Relaxed structures: HfTiO4

In HfTiO4, every Ti atom was replaced by Ge, Zr or W. Each began in the structure of HfTiO4, and the atoms and the lattice relaxed within its symmetry.

HfGeO4 (I-4m2), held on the lattice of HfTiO4, relaxed in PBE (VASP):
{"group": "I-4m2", "cell": {"a": 3.911, "c": 10.149}, "sites": [["Ge", "2d", 0, 0.5, 0.75], ["Hf", "2a", 0, 0, 0], ["O", "4e", 0, 0, 0.2111], ["O", "4f", 0, 0.5, 0.5616]]}
